Monoclinic Mg6Ti2NbPb3 from first principles

This crystal was built from Mg2TiIn (P4/mmm) by replacing In by Pb, then replacing 33.3% of the Ti by Nb in an ordered pattern.

r2SCAN: meta-GGA DFT (our DFT code), gave the structure
HSE06: hybrid DFT (our DFT code), relaxed for itself
PBEsol: plane-wave DFT (our DFT code), relaxed for itself

Computing times, on virtual CPUs of a shared AMD EPYC server
Method | k-points | One run
r2SCAN (our DFT code) | 6×6×5 | 89 s on 1 CPU
r2SCAN (VASP) | 6×6×5 | not given
PBEsol (our DFT code) | 6×6×5 | 59 s on 1 CPU
OFR2 (VASP) | 6×6×5 | not given
r2SCAN+SOC (our DFT code) | 6×6×5 | 1.7 min on 4 CPUs
HISS (our DFT code) | 6×6×5 | 2.1 min on 8 CPUs
HSE06 (our DFT code) | 6×6×5 | 1.7 min on 8 CPUs
One run is the wall time to compute the 12-atom cell from scratch, at fixed geometry with those k-points, plus any analysis of its bands, orbitals and charges, which differs between methods.

HSE06 tends to make a metal's bands too wide and its moments too large, so a GGA is often nearer to measurement. The density of states is a broadened average over interpolated bands, and can be 20% or more from the value at the Fermi level itself.

The crystal is monoclinic (C2/m). Its primitive cell in extended XYZ format, in Å:
12
Lattice="4.2987 -4.2987 0 -4.3002 -0.0015 -4.4163 4.3138 4.3138 -4.428" pbc="T T T"
Mg -0.001 -2.15 -2.208
Mg 4.309 -2.155 -2.198
Mg 0.004 2.169 -6.646
Mg -2.15 -0.001 -2.208
Mg 2.143 0.01 -2.198
Mg 2.169 0.004 -6.646
Nb 0 0 0
Ti -0.011 -0.011 -4.433
Ti 4.324 0.025 -4.411
Pb 2.181 -2.118 -4.412
Pb 2.132 2.132 -4.433
Pb 2.149 -2.149 0

Property | r2SCAN | HSE06 | PBEsol
Formation energy (eV/atom) | 0.022 | 0.042 | 0.046
Volume per atom (Å³) | 20.47 | 20.33 | 20.15
Bulk modulus (GPa) | n/a | n/a | 71
Density of states within 0.4 eV of E_F (states/eV per atom) | 0.61 | 0.44 | 0.71
Shear modulus (GPa) | n/a | n/a | 45
Debye temperature from elasticity (K) | n/a | n/a | 317

It has no band gap in r2SCAN, and the states at the Fermi level are mainly Ti d and Nb d. It has none in HISS or HSE06 either. The machine-learned potential SevenNet-0 disagrees on the shear modulus, giving 16 GPa.

At 0 K, r2SCAN finds no imaginary vibration at the zone centre. In r2SCAN it is unstable against its elements.